Relaxed structures: ZrMoSe4

In a sheet of ZrMoSe4, one Se atom in 24 (next to 2 Mo and 1 Zr) was replaced by P, As or Bi. All runs used one cell of 36 atoms, in which the atoms and the in-plane lattice relaxed.

A sheet of ZrMoSe4, relaxed in r2SCAN:
36
Lattice="10.5308 0 0 0 12.176 0 0 0 16.4574" pbc="T T F"
Se 1.755 0.981 6.508
Se 5.265 0.981 6.508
Se 8.776 0.981 6.508
Se 1.755 7.15 6.538
Se 5.265 7.15 6.538
Se 8.776 7.15 6.538
Se 0 9.943 6.511
Se 3.51 9.943 6.511
Se 7.021 9.943 6.511
Se 0 4.274 6.596
Se 3.51 4.274 6.596
Se 7.021 4.274 6.596
Zr 0 2.083 8.204
Zr 3.51 2.083 8.204
Zr 7.021 2.083 8.204
Mo 1.755 5.305 8.204
Mo 5.265 5.305 8.204
Mo 8.776 5.305 8.204
Mo 0 7.963 8.204
Mo 3.51 7.963 8.204
Mo 7.021 7.963 8.204
Zr 1.755 10.981 8.204
Zr 5.265 10.981 8.204
Zr 8.776 10.981 8.204
Se 0 4.274 9.813
Se 3.51 4.274 9.813
Se 7.021 4.274 9.813
Se 1.755 0.981 9.901
Se 5.265 0.981 9.901
Se 8.776 0.981 9.901
Se 1.755 7.15 9.871
Se 5.265 7.15 9.871
Se 8.776 7.15 9.871
Se 0 9.943 9.898
Se 3.51 9.943 9.898
Se 7.021 9.943 9.898

A sheet of ZrMoSe4, relaxed in PBEsol:
36
Lattice="10.3426 0 0 0 11.9629 0 0 0 16.4574" pbc="T T F"
Se 1.724 0.955 6.498
Se 5.171 0.955 6.498
Se 8.619 0.955 6.498
Se 1.724 7.034 6.529
Se 5.171 7.034 6.529
Se 8.619 7.034 6.529
Se 0 9.773 6.491
Se 3.448 9.773 6.491
Se 6.895 9.773 6.491
Se 0 4.197 6.589
Se 3.448 4.197 6.589
Se 6.895 4.197 6.589
Zr 0 2.045 8.204
Zr 3.448 2.045 8.204
Zr 6.895 2.045 8.204
Mo 1.724 5.205 8.204
Mo 5.171 5.205 8.204
Mo 8.619 5.205 8.204
Mo 0 7.836 8.204
Mo 3.448 7.836 8.204
Mo 6.895 7.836 8.204
Zr 1.724 10.781 8.204
Zr 5.171 10.781 8.204
Zr 8.619 10.781 8.204
Se 0 4.197 9.82
Se 3.448 4.197 9.82
Se 6.895 4.197 9.82
Se 1.724 0.955 9.911
Se 5.171 0.955 9.911
Se 8.619 0.955 9.911
Se 1.724 7.034 9.88
Se 5.171 7.034 9.88
Se 8.619 7.034 9.88
Se 0 9.773 9.917
Se 3.448 9.773 9.917
Se 6.895 9.773 9.917

A sheet of ZrMoSe4, relaxed in HSE06:
36
Lattice="10.4485 0 0 0 12.0792 0 0 0 16.4574" pbc="T T F"
Se 1.741 0.965 6.511
Se 5.224 0.965 6.511
Se 8.707 0.965 6.511
Se 1.741 7.102 6.539
Se 5.224 7.102 6.539
Se 8.707 7.102 6.539
Se 0 9.855 6.505
Se 3.483 9.855 6.505
Se 6.966 9.855 6.505
Se 0 4.254 6.607
Se 3.483 4.254 6.607
Se 6.966 4.254 6.607
Zr 0 2.061 8.204
Zr 3.483 2.061 8.204
Zr 6.966 2.061 8.204
Mo 1.741 5.288 8.204
Mo 5.224 5.288 8.204
Mo 8.707 5.288 8.204
Mo 0 7.895 8.204
Mo 3.483 7.895 8.204
Mo 6.966 7.895 8.204
Zr 1.741 10.867 8.204
Zr 5.224 10.867 8.204
Zr 8.707 10.867 8.204
Se 0 4.254 9.802
Se 3.483 4.254 9.802
Se 6.966 4.254 9.802
Se 1.741 0.965 9.897
Se 5.224 0.965 9.897
Se 8.707 0.965 9.897
Se 1.741 7.102 9.87
Se 5.224 7.102 9.87
Se 8.707 7.102 9.87
Se 0 9.855 9.904
Se 3.483 9.855 9.904
Se 6.966 9.855 9.904

P substituting for Se (next to 2 Mo and 1 Zr) in a sheet of ZrMoSe4, 1 in 24, relaxed in r2SCAN (doubtful: the result may have an error that comes from the set-up or the analysis):
36
Lattice="10.6292 0 0 0 12.2231 0 0 0 16.4574" pbc="T T F"
Se 1.8 0.941 6.455
Se 8.829 0.941 6.455
Se 5.315 1.012 6.493
Se 1.786 7.178 6.536
Se 8.843 7.178 6.536
Se 0 9.952 6.499
Se 3.554 9.985 6.486
Se 7.076 9.985 6.486
Se 3.595 4.307 6.58
Se 7.034 4.307 6.58
Se 5.315 7.196 6.56
P 0 4.344 7.275
Zr 0 1.874 8.124
Zr 3.533 2.117 8.179
Zr 7.096 2.117 8.179
Mo 5.315 5.317 8.216
Mo 1.956 5.379 8.236
Mo 8.673 5.379 8.236
Mo 0 7.98 8.206
Mo 3.539 8.03 8.197
Mo 7.09 8.03 8.197
Zr 1.783 10.975 8.179
Zr 8.846 10.975 8.179
Zr 5.315 11.057 8.171
Se 0 4.241 9.598
Se 3.616 4.276 9.841
Se 7.013 4.276 9.841
Se 5.315 7.211 9.846
Se 1.79 0.948 9.865
Se 8.839 0.948 9.865
Se 5.315 1.013 9.86
Se 1.801 7.216 9.886
Se 8.828 7.216 9.886
Se 0 9.987 9.877
Se 3.559 10.01 9.877
Se 7.07 10.01 9.877

P substituting for Se (next to 2 Mo and 1 Zr) in a sheet of ZrMoSe4, 1 in 24, relaxed in PBEsol (doubtful: the result may have an error that comes from the set-up or the analysis):
36
Lattice="10.4466 0 0 0 11.9979 0 0 0 16.4574" pbc="T T F"
Se 1.79 0.907 6.432
Se 8.657 0.907 6.432
Se 5.223 0.986 6.492
Se 1.758 7.06 6.528
Se 5.223 7.075 6.547
Se 8.689 7.06 6.528
Se 0 9.769 6.488
Se 3.496 9.807 6.473
Se 6.95 9.807 6.473
Se 3.538 4.229 6.574
Se 6.908 4.229 6.574
P 0 4.257 7.242
Zr 0 1.806 8.087
Zr 3.47 2.081 8.182
Zr 6.977 2.081 8.182
Mo 5.223 5.224 8.22
Mo 1.932 5.282 8.237
Mo 8.514 5.282 8.237
Mo 0 7.835 8.212
Mo 3.486 7.89 8.202
Mo 6.961 7.89 8.202
Zr 1.755 10.762 8.182
Zr 8.692 10.762 8.182
Zr 5.223 10.852 8.182
Se 0 4.147 9.568
Se 1.756 0.924 9.866
Se 8.691 0.924 9.866
Se 5.223 0.997 9.875
Se 3.557 4.196 9.855
Se 6.89 4.196 9.855
Se 1.772 7.092 9.904
Se 5.223 7.089 9.869
Se 8.675 7.092 9.904
Se 0 9.805 9.897
Se 3.497 9.831 9.903
Se 6.949 9.831 9.903

P substituting for Se (next to 2 Mo and 1 Zr) in a sheet of ZrMoSe4, 1 in 24, relaxed in HSE06 (doubtful: the result may have an error that comes from the set-up or the analysis):
36
Lattice="10.5427 0 0 0 12.1173 0 0 0 16.4574" pbc="T T F"
Se 1.787 0.927 6.454
Se 8.755 0.927 6.454
Se 5.271 0.999 6.497
Se 1.771 7.119 6.537
Se 8.771 7.119 6.537
Se 0 9.849 6.497
Se 3.523 9.887 6.482
Se 7.02 9.887 6.482
Se 3.573 4.286 6.588
Se 6.97 4.286 6.588
Se 5.271 7.142 6.562
P 0 4.327 7.266
Zr 0 1.858 8.123
Zr 3.501 2.102 8.176
Zr 7.041 2.102 8.176
Mo 5.271 5.296 8.221
Mo 1.938 5.35 8.239
Mo 8.604 5.35 8.239
Mo 0 7.897 8.211
Mo 3.508 7.949 8.198
Mo 7.035 7.949 8.198
Zr 1.768 10.861 8.178
Zr 5.271 10.943 8.171
Zr 8.774 10.861 8.178
Se 0 4.224 9.584
Se 3.592 4.248 9.837
Se 6.95 4.248 9.837
Se 5.271 7.159 9.848
Se 1.773 0.934 9.86
Se 8.77 0.934 9.86
Se 5.271 1.001 9.852
Se 1.789 7.157 9.892
Se 8.754 7.157 9.892
Se 0 9.888 9.88
Se 3.529 9.914 9.88
Se 7.014 9.914 9.88

As substituting for Se (next to 2 Mo and 1 Zr) in a sheet of ZrMoSe4, 1 in 24, relaxed in r2SCAN (doubtful: the result may have an error that comes from the set-up or the analysis):
36
Lattice="10.6339 0 0 0 12.2596 0 0 0 16.4574" pbc="T T F"
Se 1.798 0.929 6.486
Se 8.836 0.929 6.486
Se 5.317 1.019 6.504
Se 1.799 7.228 6.534
Se 8.835 7.228 6.534
Se 0 9.994 6.512
Se 3.562 10.027 6.501
Se 7.072 10.027 6.501
Se 3.604 4.319 6.573
Se 7.03 4.319 6.573
Se 5.317 7.225 6.567
As 0 4.305 7.065
Zr 0 1.832 8.188
Zr 3.537 2.128 8.183
Zr 7.097 2.128 8.183
Mo 5.317 5.329 8.211
Mo 1.972 5.412 8.212
Mo 8.662 5.412 8.212
Mo 0 8.013 8.206
Mo 3.547 8.065 8.205
Mo 7.087 8.065 8.205
Zr 1.789 10.996 8.199
Zr 8.845 10.996 8.199
Zr 5.317 11.093 8.193
Se 0 4.256 9.51
Se 3.609 4.299 9.832
Se 7.025 4.299 9.832
Se 5.317 7.225 9.846
Se 1.808 0.937 9.894
Se 8.826 0.937 9.894
Se 5.317 1.026 9.869
Se 1.8 7.234 9.881
Se 8.834 7.234 9.881
Se 0 10.006 9.891
Se 3.565 10.035 9.897
Se 7.069 10.035 9.897

As substituting for Se (next to 2 Mo and 1 Zr) in a sheet of ZrMoSe4, 1 in 24, relaxed in PBEsol (doubtful: the result may have an error that comes from the set-up or the analysis):
36
Lattice="10.4488 0 0 0 12.0293 0 0 0 16.4574" pbc="T T F"
Se 1.78 0.895 6.469
Se 8.669 0.895 6.469
Se 5.224 0.997 6.497
Se 1.77 7.105 6.524
Se 5.224 7.101 6.547
Se 8.679 7.105 6.524
Se 0 9.805 6.501
Se 3.501 9.842 6.487
Se 6.948 9.842 6.487
Se 3.546 4.24 6.565
Se 6.902 4.24 6.565
As 0 4.214 7.039
Zr 0 1.763 8.173
Zr 3.47 2.092 8.183
Zr 6.978 2.092 8.183
Mo 5.224 5.24 8.213
Mo 1.946 5.313 8.215
Mo 8.503 5.313 8.215
Mo 0 7.862 8.21
Mo 3.496 7.918 8.208
Mo 6.952 7.918 8.208
Zr 1.76 10.78 8.203
Zr 8.689 10.78 8.203
Zr 5.224 10.889 8.196
Se 0 4.168 9.488
Se 3.551 4.218 9.844
Se 6.897 4.218 9.844
Se 1.782 0.91 9.904
Se 8.667 0.91 9.904
Se 5.224 1.009 9.879
Se 1.773 7.109 9.898
Se 5.224 7.101 9.872
Se 8.676 7.109 9.898
Se 0 9.817 9.911
Se 3.505 9.851 9.918
Se 6.943 9.851 9.918

As substituting for Se (next to 2 Mo and 1 Zr) in a sheet of ZrMoSe4, 1 in 24, relaxed in HSE06 (doubtful: the result may have an error that comes from the set-up or the analysis):
36
Lattice="10.5503 0 0 0 12.1491 0 0 0 16.4574" pbc="T T F"
Se 1.781 0.914 6.492
Se 8.769 0.914 6.492
Se 5.275 1.013 6.509
Se 1.79 7.162 6.535
Se 8.761 7.162 6.535
Se 0 9.883 6.51
Se 3.532 9.925 6.497
Se 7.018 9.925 6.497
Se 3.588 4.296 6.578
Se 6.962 4.296 6.578
Se 5.275 7.17 6.557
As 0 4.288 7.062
Zr 0 1.818 8.2
Zr 3.5 2.114 8.184
Zr 7.05 2.114 8.184
Mo 5.275 5.32 8.212
Mo 1.957 5.375 8.214
Mo 8.593 5.375 8.214
Mo 0 7.922 8.206
Mo 3.526 7.979 8.204
Mo 7.024 7.979 8.204
Zr 1.775 10.878 8.198
Zr 8.776 10.878 8.198
Zr 5.275 10.982 8.19
Se 0 4.242 9.5
Se 3.593 4.273 9.828
Se 6.957 4.273 9.828
Se 1.795 0.919 9.897
Se 8.755 0.919 9.897
Se 5.275 1.017 9.86
Se 1.793 7.171 9.88
Se 5.275 7.173 9.855
Se 8.758 7.171 9.88
Se 0 9.897 9.892
Se 3.537 9.935 9.897
Se 7.013 9.935 9.897

Bi substituting for Se (next to 2 Mo and 1 Zr) in a sheet of ZrMoSe4, 1 in 24, relaxed in r2SCAN:
36
Lattice="10.555 0 0 0 12.1817 0 0 0 16.4574" pbc="T T F"
Bi 0 4.343 6.212
Se 5.278 1.016 6.518
Se 1.745 7.122 6.503
Se 5.278 7.149 6.537
Se 8.81 7.122 6.503
Se 0 9.949 6.49
Se 3.507 9.953 6.477
Se 7.048 9.953 6.477
Se 1.697 1.054 6.607
Se 8.858 1.054 6.607
Se 3.55 4.261 6.596
Se 7.005 4.261 6.596
Zr 3.508 2.103 8.233
Zr 7.047 2.103 8.233
Mo 1.841 5.312 8.214
Mo 5.278 5.298 8.212
Mo 8.714 5.312 8.214
Mo 0 7.959 8.178
Mo 3.516 7.978 8.18
Mo 7.039 7.978 8.18
Zr 1.761 10.966 8.189
Zr 5.278 10.999 8.155
Zr 8.794 10.966 8.189
Zr 0 1.997 8.54
Se 0 4.3 9.746
Se 3.55 4.273 9.841
Se 7.005 4.273 9.841
Se 5.278 7.18 9.844
Se 5.278 0.959 9.89
Se 1.762 7.173 9.86
Se 8.793 7.173 9.86
Se 0 9.947 9.874
Se 3.53 9.947 9.866
Se 7.025 9.947 9.866
Se 1.829 0.901 10.014
Se 8.726 0.901 10.014

Bi substituting for Se (next to 2 Mo and 1 Zr) in a sheet of ZrMoSe4, 1 in 24, relaxed in PBEsol:
36
Lattice="10.3526 0 0 0 11.9235 0 0 0 16.4574" pbc="T T F"
Bi 0 4.138 6.198
Se 3.425 9.736 6.429
Se 6.927 9.736 6.429
Se 5.176 1.019 6.514
Se 1.692 6.939 6.497
Se 8.661 6.939 6.497
Se 5.176 6.99 6.518
Se 0 9.721 6.458
Se 1.661 1.056 6.585
Se 8.692 1.056 6.585
Se 3.464 4.166 6.612
Se 6.888 4.166 6.612
Zr 5.176 10.769 8.104
Mo 5.176 5.177 8.214
Mo 0 7.783 8.179
Mo 3.437 7.816 8.162
Mo 6.915 7.816 8.162
Zr 1.724 10.741 8.162
Zr 8.629 10.741 8.162
Zr 3.429 2.071 8.265
Zr 6.923 2.071 8.265
Mo 1.763 5.17 8.251
Mo 8.589 5.17 8.251
Zr 0 1.998 8.547
Se 0 4.226 9.847
Se 5.176 7.048 9.84
Se 5.176 0.916 9.894
Se 3.483 4.201 9.875
Se 6.87 4.201 9.875
Se 1.74 7.042 9.877
Se 8.613 7.042 9.877
Se 0 9.754 9.875
Se 3.47 9.751 9.852
Se 6.883 9.751 9.852
Se 1.792 0.874 10.02
Se 8.561 0.874 10.02

Bi substituting for Se (next to 2 Mo and 1 Zr) in a sheet of ZrMoSe4, 1 in 24, relaxed in HSE06:
36
Lattice="10.4673 0 0 0 12.0874 0 0 0 16.4574" pbc="T T F"
Bi 0 4.318 6.23
Se 5.234 1.006 6.52
Se 1.734 7.08 6.495
Se 5.234 7.107 6.532
Se 8.733 7.08 6.495
Se 0 9.866 6.488
Se 3.476 9.87 6.475
Se 6.991 9.87 6.475
Se 1.675 1.041 6.619
Se 8.792 1.041 6.619
Se 3.524 4.241 6.597
Se 6.943 4.241 6.597
Zr 3.476 2.086 8.228
Zr 6.992 2.086 8.228
Mo 1.83 5.296 8.205
Mo 5.234 5.283 8.204
Mo 8.637 5.296 8.205
Mo 0 7.892 8.174
Mo 3.484 7.91 8.179
Mo 6.984 7.91 8.179
Zr 1.746 10.857 8.196
Zr 5.234 10.893 8.156
Zr 8.722 10.857 8.196
Zr 0 1.964 8.571
Se 0 4.281 9.732
Se 3.523 4.257 9.825
Se 6.945 4.257 9.825
Se 5.234 7.133 9.839
Se 5.234 0.948 9.882
Se 1.745 7.121 9.857
Se 8.723 7.121 9.857
Se 0 9.852 9.883
Se 3.502 9.857 9.872
Se 6.965 9.857 9.872
Se 1.826 0.878 10.024
Se 8.642 0.878 10.024
